Orthorhombic InB4Ge from first principles

This crystal was built from CdB4Ge (Pmmm; itself made from AlB2 by substitution) by replacing Cd by In.

We optimised the atoms and lattice with plane-wave PBE in VASP, keeping the symmetry. For comparison we relaxed it with the machine-learned potential MACE-MPA-0.

Computing times, on virtual CPUs of a shared server
Method | k-points | One run
PBE (VASP) | 13×10×7 | 1.8 min on 1 CPU
rSCAN (VASP) | 13×10×7 | 4.4 min on 1 CPU
MACE-MPA-0 | n/a | under 1 s on 1 CPU
One run is the wall time to compute the 6-atom cell from scratch, at fixed geometry with those k-points, plus any analysis of its bands, orbitals and charges, which differs between methods.

A machine-learned potential finds that this structure, once disturbed, distorts and gains at least 72 meV per atom. The density of states is a broadened average over interpolated bands, and can be 20% or more from the value at the Fermi level itself.

The crystal is orthorhombic (Pmmm). Its primitive cell in JSON:
{"lattice_angstrom": [[3.1027, 0.0, 0.0], [0.0, 4.0113, 0.0], [0.0, 0.0, 5.3879]], "species": ["B", "B", "B", "B", "Ge", "In"], "fractional": [[0.5, 0.5, 0.8311], [0.0, 0.5, 0.6648], [0.0, 0.5, 0.3352], [0.5, 0.5, 0.1689], [0.5, 0.0, 0.5], [0.0, 0.0, 0.0]]}

At 0 K, MACE-MPA-0 finds it unstable, with imaginary vibration at the zone centre (down to 249i cm⁻¹). In PBE it is unstable against its elements.

Property | Method and value
Formation energy (eV/atom) | PBE gives 0.554, MACE-MPA-0 gives 0.532
Volume per atom (Å³) | PBE gives 11.18, MACE-MPA-0 gives 11.13
Density of states at E_F (states/eV per atom) | PBE gives 0.30

It has no band gap in PBE.